Computed properties of Al3BN2As2 (Pmm2)

This crystal was derived from Al3BP2As2 (Pmm2; itself made from AlAs by substitution) by replacing P by N.

How was it computed?
We optimised the atoms and lattice with plane-wave PBEsol in VASP, keeping the symmetry. For comparison we relaxed it with the machine-learned potential SevenNet-0.

Computing times, on virtual CPUs of a shared server
Method | k-points | One run
PBEsol (VASP) | 10×10×4 | 1.8 min on 1 CPU
SevenNet-0 | n/a | under 1 s on 1 CPU
One run is the wall time to compute the 8-atom cell from scratch, at fixed geometry with those k-points, plus any analysis of its bands, orbitals and charges, which differs between methods.

A machine-learned potential finds that this structure, once disturbed, distorts and gains at least 210 meV per atom. The density of states is a broadened average over interpolated bands, and can be 20% or more from the value at the Fermi level itself.

Where are the atoms?
The crystal is orthorhombic (Pmm2). Its primitive cell in fractional coordinates:
a, b, c = 2.933, 3.58, 10.385 Å; α, β, γ = 90°, 90°, 90°
B 0 0 0.5299
Al 0 0 0.0337
Al 0.5 0.5 0.2127
Al 0.5 0.5 0.6824
N 0.5 0 0.1423
N 0.5 0 0.6067
As 0 0.5 0.4142
As 0 0.5 0.878

What does the calculation predict?
Method | Formation energy (eV/atom) | Volume per atom (Å³) | Bulk modulus (GPa) | Density of states at E_F (states/eV per atom)
PBEsol | −0.386 | 13.63 | n/a | 0.20
SevenNet-0 | −0.428 | 13.68 | 116 | n/a

It has no band gap in PBEsol.

What is known of its stability?
At 0 K, SevenNet-0 finds no imaginary vibration in a supercell of 32 atoms.